Triclinic HfPt2Se4TeS from first principles

HfPt2Se4TeS was built from ZrPt2Se4Te2 (Cm; itself made from PtSe2 by substitution) by replacing Zr by Hf, then replacing 50% of the Te by S in an ordered pattern.

VASP relaxed the cell in rev-vdW-DF2, with PBE PAW potentials (S, Se, Te, Hf_pv, Pt), a 450 eV cutoff, Gaussian smearing of 0.1 eV. That geometry also served for the hybrid HSE06+D3(BJ) (VASP) and r2SCAN+D3(BJ) (VASP).

Computing times, on virtual CPUs of a shared AMD EPYC server
Method | k-points | One run
rev-vdW-DF2 (VASP) | 5×5×3 | 3.7 min on 8 CPUs
r2SCAN+D3(BJ) (VASP) | 5×5×3 | 3.9 min on 8 CPUs
SCAN+rVV10 (VASP) | 5×5×3 | 4.4 min on 8 CPUs
HSE06+D3(BJ) (VASP) | 3×3×2 | 20 min on 16 CPUs
One run is the wall time to compute the 18-atom cell from scratch, at fixed geometry with those k-points, plus any analysis of its bands, orbitals and charges, which differs between methods.

Spin-orbit coupling is left out of the properties listed below, though the crystal holds Pt and Te. The formation energy's elemental references include the S8 molecule.

The crystal is triclinic (P1). Its primitive cell in POSCAR format:
HfPt2Se4TeS
1.0
0.8144 -3.6472 -5.9547
0.6488 -3.704 5.9699
-9.5284 0.0023 -0.0063
Se Hf S Te Pt
8 2 2 2 4
Direct
0.8909 0.6715 0.1035
0.38 0.1638 0.1073
0.5862 0.8506 0.9019
0.0966 0.3657 0.9032
0.2116 0.9953 0.4324
0.7344 0.4921 0.436
0.0934 0.7987 0.7695
0.597 0.2981 0.7897
0.1877 0.1762 0.6948
0.6762 0.6589 0.6913
0.4469 0.653 0.2146
0.2894 0.4957 0.5589
0.9236 0.1843 0.21
0.7427 0.0299 0.5554
0.9949 0.9958 0.9793
0.4973 0.4971 0.9935
0.8166 0.8325 0.3267
0.3346 0.3408 0.3321

Band gap (eV): rev-vdW-DF2 gives 0.33, HSE06+D3(BJ) gives 0.84, r2SCAN+D3(BJ) gives 0.52
Formation energy (eV/atom): rev-vdW-DF2 gives −0.656
Volume per atom (Å³): rev-vdW-DF2 gives 23.20
Harmonic-mean hole mass (m_e): rev-vdW-DF2 gives 0.78

In rev-vdW-DF2 the gap is indirect; the conduction edge is mainly Pt d and Se p.